Relaxed structures: HfTa2VC3

Biaxial strain was applied to HfTa2VC3 in the (0001) plane. Positive strain is tensile. Indices refer to the conventional cell of the ordered crystal (R3m). The atoms and the rest of the lattice relaxed, so that the only stress is the imposed one.

HfTa2VC3 (R3m), relaxed in r2SCAN (VASP):
{"group": "R3m", "cell": {"a": 3.119, "c": 30.339}, "sites": [["C", "3a", 0, 0, 0.0073], ["C", "3a", 0, 0, 0.4981], ["C", "3a", 0, 0, 0.9169], ["Hf", "3a", 0, 0, 0.7874], ["Ta", "3a", 0, 0, 0.2065], ["Ta", "3a", 0, 0, 0.6272], ["V", "3a", 0, 0, 0.3716]]}

HfTa2VC3 (R3m), relaxed in PBEsol (VASP):
{"group": "R3m", "cell": {"a": 3.103, "c": 30.101}, "sites": [["C", "3a", 0, 0, 0.0829], ["C", "3a", 0, 0, 0.502], ["C", "3a", 0, 0, 0.9929], ["Hf", "3a", 0, 0, 0.2127], ["Ta", "3a", 0, 0, 0.3726], ["Ta", "3a", 0, 0, 0.7934], ["V", "3a", 0, 0, 0.6286]]}

HfTa2VC3 (R3m), relaxed in BEEF-vdW (VASP):
{"group": "R3m", "cell": {"a": 3.13, "c": 30.387}, "sites": [["C", "3a", 0, 0, 0.083], ["C", "3a", 0, 0, 0.5018], ["C", "3a", 0, 0, 0.9929], ["Hf", "3a", 0, 0, 0.2127], ["Ta", "3a", 0, 0, 0.3727], ["Ta", "3a", 0, 0, 0.7934], ["V", "3a", 0, 0, 0.6285]]}

HfTa2VC3 (R3m), -2% biaxial strain in the (0001) plane, relaxed in r2SCAN (VASP):
{"group": "R3m", "cell": {"a": 3.057, "c": 30.761}, "sites": [["C", "3a", 0, 0, 0.0832], ["C", "3a", 0, 0, 0.5019], ["C", "3a", 0, 0, 0.9928], ["Hf", "3a", 0, 0, 0.2131], ["Ta", "3a", 0, 0, 0.3725], ["Ta", "3a", 0, 0, 0.7939], ["V", "3a", 0, 0, 0.6276]]}

HfTa2VC3 (R3m), -2% biaxial strain in the (0001) plane, relaxed in PBEsol (VASP):
{"group": "R3m", "cell": {"a": 3.041, "c": 30.564}, "sites": [["C", "3a", 0, 0, 0.007], ["C", "3a", 0, 0, 0.4979], ["C", "3a", 0, 0, 0.917], ["Hf", "3a", 0, 0, 0.7869], ["Ta", "3a", 0, 0, 0.2062], ["Ta", "3a", 0, 0, 0.6277], ["V", "3a", 0, 0, 0.3723]]}

HfTa2VC3 (R3m), -2% biaxial strain in the (0001) plane, relaxed in BEEF-vdW (VASP):
{"group": "R3m", "cell": {"a": 3.067, "c": 30.833}, "sites": [["C", "3a", 0, 0, 0.0831], ["C", "3a", 0, 0, 0.5019], ["C", "3a", 0, 0, 0.9931], ["Hf", "3a", 0, 0, 0.2131], ["Ta", "3a", 0, 0, 0.3724], ["Ta", "3a", 0, 0, 0.7938], ["V", "3a", 0, 0, 0.6277]]}

HfTa2VC3 (R3m), -1% biaxial strain in the (0001) plane, relaxed in r2SCAN (VASP):
{"group": "R3m", "cell": {"a": 3.088, "c": 30.558}, "sites": [["C", "3a", 0, 0, 0.0832], ["C", "3a", 0, 0, 0.5019], ["C", "3a", 0, 0, 0.9928], ["Hf", "3a", 0, 0, 0.2129], ["Ta", "3a", 0, 0, 0.3726], ["Ta", "3a", 0, 0, 0.7937], ["V", "3a", 0, 0, 0.628]]}

HfTa2VC3 (R3m), -1% biaxial strain in the (0001) plane, relaxed in PBEsol (VASP):
{"group": "R3m", "cell": {"a": 3.072, "c": 30.343}, "sites": [["C", "3a", 0, 0, 0.083], ["C", "3a", 0, 0, 0.502], ["C", "3a", 0, 0, 0.993], ["Hf", "3a", 0, 0, 0.2129], ["Ta", "3a", 0, 0, 0.3724], ["Ta", "3a", 0, 0, 0.7936], ["V", "3a", 0, 0, 0.6281]]}

HfTa2VC3 (R3m), -1% biaxial strain in the (0001) plane, relaxed in BEEF-vdW (VASP):
{"group": "R3m", "cell": {"a": 3.099, "c": 30.618}, "sites": [["C", "3a", 0, 0, 0.007], ["C", "3a", 0, 0, 0.4982], ["C", "3a", 0, 0, 0.9169], ["Hf", "3a", 0, 0, 0.7871], ["Ta", "3a", 0, 0, 0.2064], ["Ta", "3a", 0, 0, 0.6275], ["V", "3a", 0, 0, 0.372]]}

HfTa2VC3 (R3m), +1% biaxial strain in the (0001) plane, relaxed in r2SCAN (VASP):
{"group": "R3m", "cell": {"a": 3.151, "c": 30.092}, "sites": [["C", "3a", 0, 0, 0.083], ["C", "3a", 0, 0, 0.5019], ["C", "3a", 0, 0, 0.9926], ["Hf", "3a", 0, 0, 0.2122], ["Ta", "3a", 0, 0, 0.3732], ["Ta", "3a", 0, 0, 0.7931], ["V", "3a", 0, 0, 0.6289]]}

HfTa2VC3 (R3m), +1% biaxial strain in the (0001) plane, relaxed in PBEsol (VASP):
{"group": "R3m", "cell": {"a": 3.134, "c": 29.843}, "sites": [["C", "3a", 0, 0, 0.0828], ["C", "3a", 0, 0, 0.502], ["C", "3a", 0, 0, 0.9928], ["Hf", "3a", 0, 0, 0.2123], ["Ta", "3a", 0, 0, 0.3729], ["Ta", "3a", 0, 0, 0.793], ["V", "3a", 0, 0, 0.6292]]}

HfTa2VC3 (R3m), +1% biaxial strain in the (0001) plane, relaxed in BEEF-vdW (VASP):
{"group": "R3m", "cell": {"a": 3.161, "c": 30.133}, "sites": [["C", "3a", 0, 0, 0.0072], ["C", "3a", 0, 0, 0.4982], ["C", "3a", 0, 0, 0.9171], ["Hf", "3a", 0, 0, 0.7877], ["Ta", "3a", 0, 0, 0.207], ["Ta", "3a", 0, 0, 0.6269], ["V", "3a", 0, 0, 0.3709]]}

HfTa2VC3 (R3m), +2% biaxial strain in the (0001) plane, relaxed in r2SCAN (VASP):
{"group": "R3m", "cell": {"a": 3.182, "c": 29.832}, "sites": [["C", "3a", 0, 0, 0.0076], ["C", "3a", 0, 0, 0.498], ["C", "3a", 0, 0, 0.9171], ["Hf", "3a", 0, 0, 0.7882], ["Ta", "3a", 0, 0, 0.2074], ["Ta", "3a", 0, 0, 0.6262], ["V", "3a", 0, 0, 0.3705]]}

HfTa2VC3 (R3m), +2% biaxial strain in the (0001) plane, relaxed in PBEsol (VASP):
{"group": "R3m", "cell": {"a": 3.165, "c": 29.576}, "sites": [["C", "3a", 0, 0, 0.0074], ["C", "3a", 0, 0, 0.4979], ["C", "3a", 0, 0, 0.9173], ["Hf", "3a", 0, 0, 0.7881], ["Ta", "3a", 0, 0, 0.2074], ["Ta", "3a", 0, 0, 0.6266], ["V", "3a", 0, 0, 0.3702]]}

HfTa2VC3 (R3m), +2% biaxial strain in the (0001) plane, relaxed in BEEF-vdW (VASP):
{"group": "R3m", "cell": {"a": 3.192, "c": 29.87}, "sites": [["C", "3a", 0, 0, 0.0828], ["C", "3a", 0, 0, 0.5019], ["C", "3a", 0, 0, 0.9926], ["Hf", "3a", 0, 0, 0.2119], ["Ta", "3a", 0, 0, 0.3736], ["Ta", "3a", 0, 0, 0.7925], ["V", "3a", 0, 0, 0.6297]]}

HfTa2VC3 (R3m), +2% biaxial strain in the (0001) plane, other dimensions held, relaxed in r2SCAN (VASP):
{"group": "R3m", "cell": {"a": 3.182, "c": 30.338}, "sites": [["C", "3a", 0, 0, 0.0072], ["C", "3a", 0, 0, 0.4985], ["C", "3a", 0, 0, 0.917], ["Hf", "3a", 0, 0, 0.7886], ["Ta", "3a", 0, 0, 0.2072], ["Ta", "3a", 0, 0, 0.6263], ["V", "3a", 0, 0, 0.3702]]}

HfTa2VC3 (R3m), +2% biaxial strain in the (0001) plane, other dimensions held, relaxed in PBEsol (VASP):
{"group": "R3m", "cell": {"a": 3.165, "c": 30.101}, "sites": [["C", "3a", 0, 0, 0.0069], ["C", "3a", 0, 0, 0.4984], ["C", "3a", 0, 0, 0.9172], ["Hf", "3a", 0, 0, 0.7886], ["Ta", "3a", 0, 0, 0.2074], ["Ta", "3a", 0, 0, 0.6266], ["V", "3a", 0, 0, 0.3699]]}

HfTa2VC3 (R3m), +2% biaxial strain in the (0001) plane, other dimensions held, relaxed in BEEF-vdW (VASP):
{"group": "R3m", "cell": {"a": 3.192, "c": 30.386}, "sites": [["C", "3a", 0, 0, 0.0829], ["C", "3a", 0, 0, 0.5015], ["C", "3a", 0, 0, 0.9931], ["Hf", "3a", 0, 0, 0.2114], ["Ta", "3a", 0, 0, 0.3735], ["Ta", "3a", 0, 0, 0.7926], ["V", "3a", 0, 0, 0.63]]}
